Monoclinic Ca4Zn2Cd2AsP3 from first principles

Ca4Zn2Cd2AsP3 was modelled from CaZnP (C2/m) by making a 2 + 2 superlattice of Zn and Cd (100) planes (on the ordered crystal's own axes), then replacing 25% of the P by As in an ordered pattern.

The geometry is from HSE06 (VASP, 450 eV cutoff) under symmetry constraints. Values from r2SCAN (VASP) and the machine-learned potential MACE-MPA-0 follow a separate relaxation.

Computing times, on virtual CPUs of a shared Intel Xeon server
Method | k-points | One run
HSE06 (VASP) | 3×2×2 | not given
r2SCAN (VASP) | 6×4×3 | not given
TASK (GPAW, second run) | 6×4×3 | 10 min on 2 CPUs
r2SCAN0 (VASP) | 3×2×2 | not given
MACE-MPA-0 | n/a | 1.1 s on 1 CPU
One run is the wall time to compute the 12-atom cell from scratch, at fixed geometry with those k-points, plus any analysis of its bands, orbitals and charges, which differs between methods. Semilocal runs correct the energies, forces and stresses of HSE06 (VASP) for a coarse k-mesh, and a single run's time leaves them out.

The formation energy's elemental references include orthorhombic P. The HSE06 k-mesh is coarse, which can put its gap about 0.1 eV off.

The crystal is monoclinic (Pm). Its primitive cell in extended XYZ format, in Å:
12
Lattice="4.1685 0 0 0 6.8317 -0.0026 0 -1.9396 9.843" pbc="T T T"
As 0 4.733 1.678
P 2.084 3.665 6.735
P 2.084 1.234 3.113
P 0 0.134 8.145
Ca 0 1.793 1.146
Ca 2.084 0.877 6.144
Ca 2.084 4.006 3.736
Ca 0 3.039 8.644
Cd 0 -0.221 3.754
Cd 0 5.147 6.123
Zn 2.084 -1.264 8.686
Zn 2.084 6.209 1.137

At 0 K, MACE-MPA-0 finds no imaginary vibration in a supercell of 48 atoms.

Band gap (eV): HSE06 gives 1.32, r2SCAN gives 1.05
Formation energy (eV/atom): HSE06 gives −0.783, r2SCAN gives −0.848, MACE-MPA-0 gives −0.701
Volume per atom (Å³): HSE06 gives 23.36, r2SCAN gives 23.16, MACE-MPA-0 gives 23.66
Bulk modulus (GPa): MACE-MPA-0 gives 48

In HSE06 the gap is indirect. r2SCAN0 typically makes a semiconductor's gap 0.7 eV too wide. The hybrid r2SCAN0 in the program VASP disagrees on the band gap, giving 2.09 eV. TASK in the program GPAW disagrees on the band gap, giving 1.66 eV.